Relaxed structures: PbGe2C

Hydrostatic pressure was applied to PbGe2C. The atoms and the lattice relaxed at each pressure.

PbGe2C (P3m1), unstable to distortion according to a learned potential, relaxed in rev-vdW-DF2 (Quantum ESPRESSO):
{"group": "P3m1", "cell": {"a": 3.238, "c": 8.538}, "sites": [["C", "1b", "1/3", "2/3", 0.5368], ["Ge", "1c", "2/3", "1/3", 0.1672], ["Ge", "1c", "2/3", "1/3", 0.4697], ["Pb", "1b", "1/3", "2/3", 0.8263]]}

PbGe2C (P3m1), unstable to distortion according to a learned potential, relaxed in LDA (GPAW):
{"group": "P3m1", "cell": {"a": 3.201, "c": 8.368}, "sites": [["C", "1b", "1/3", "2/3", 0.5392], ["Ge", "1c", "2/3", "1/3", 0.1643], ["Ge", "1c", "2/3", "1/3", 0.4695], ["Pb", "1b", "1/3", "2/3", 0.8271]]}

PbGe2C (P3m1), at 2 GPa, relaxed in r2SCAN+rVV10 (VASP):
{"group": "P3m1", "cell": {"a": 3.204, "c": 8.427}, "sites": [["C", "1b", "1/3", "2/3", 0.5374], ["Ge", "1c", "2/3", "1/3", 0.167], ["Ge", "1c", "2/3", "1/3", 0.4688], ["Pb", "1b", "1/3", "2/3", 0.8268]]}

PbGe2C (P3m1), at 2 GPa, relaxed in rev-vdW-DF2 (Quantum ESPRESSO):
{"group": "P3m1", "cell": {"a": 3.216, "c": 8.431}, "sites": [["C", "1b", "1/3", "2/3", 0.5371], ["Ge", "1c", "2/3", "1/3", 0.1652], ["Ge", "1c", "2/3", "1/3", 0.4691], ["Pb", "1b", "1/3", "2/3", 0.8286]]}

PbGe2C (P3m1), at 2 GPa, relaxed in LDA (GPAW):
{"group": "P3m1", "cell": {"a": 3.181, "c": 8.285}, "sites": [["C", "1b", "1/3", "2/3", 0.5397], ["Ge", "1c", "2/3", "1/3", 0.1629], ["Ge", "1c", "2/3", "1/3", 0.4689], ["Pb", "1b", "1/3", "2/3", 0.8285]]}

PbGe2C (P3m1), at 4 GPa, relaxed in r2SCAN+rVV10 (VASP):
{"group": "P3m1", "cell": {"a": 3.185, "c": 8.341}, "sites": [["C", "1b", "1/3", "2/3", 0.5379], ["Ge", "1c", "2/3", "1/3", 0.1653], ["Ge", "1c", "2/3", "1/3", 0.4682], ["Pb", "1b", "1/3", "2/3", 0.8286]]}

PbGe2C (P3m1), at 4 GPa, relaxed in rev-vdW-DF2 (Quantum ESPRESSO):
{"group": "P3m1", "cell": {"a": 3.195, "c": 8.345}, "sites": [["C", "1b", "1/3", "2/3", 0.5376], ["Ge", "1c", "2/3", "1/3", 0.1639], ["Ge", "1c", "2/3", "1/3", 0.4685], ["Pb", "1b", "1/3", "2/3", 0.8301]]}

PbGe2C (P3m1), at 4 GPa, relaxed in LDA (GPAW):
{"group": "P3m1", "cell": {"a": 3.162, "c": 8.214}, "sites": [["C", "1b", "1/3", "2/3", 0.5403], ["Ge", "1c", "2/3", "1/3", 0.1617], ["Ge", "1c", "2/3", "1/3", 0.4683], ["Pb", "1b", "1/3", "2/3", 0.8297]]}

PbGe2C (P3m1), at 6 GPa, relaxed in r2SCAN+rVV10 (VASP):
{"group": "P3m1", "cell": {"a": 3.167, "c": 8.268}, "sites": [["C", "1b", "1/3", "2/3", 0.5383], ["Ge", "1c", "2/3", "1/3", 0.1641], ["Ge", "1c", "2/3", "1/3", 0.4677], ["Pb", "1b", "1/3", "2/3", 0.8299]]}

PbGe2C (P3m1), at 6 GPa, relaxed in rev-vdW-DF2 (Quantum ESPRESSO):
{"group": "P3m1", "cell": {"a": 3.176, "c": 8.272}, "sites": [["C", "1b", "1/3", "2/3", 0.5381], ["Ge", "1c", "2/3", "1/3", 0.1628], ["Ge", "1c", "2/3", "1/3", 0.4679], ["Pb", "1b", "1/3", "2/3", 0.8311]]}

PbGe2C (P3m1), at 6 GPa, relaxed in LDA (GPAW):
{"group": "P3m1", "cell": {"a": 3.145, "c": 8.153}, "sites": [["C", "1b", "1/3", "2/3", 0.5408], ["Ge", "1c", "2/3", "1/3", 0.1609], ["Ge", "1c", "2/3", "1/3", 0.4677], ["Pb", "1b", "1/3", "2/3", 0.8306]]}
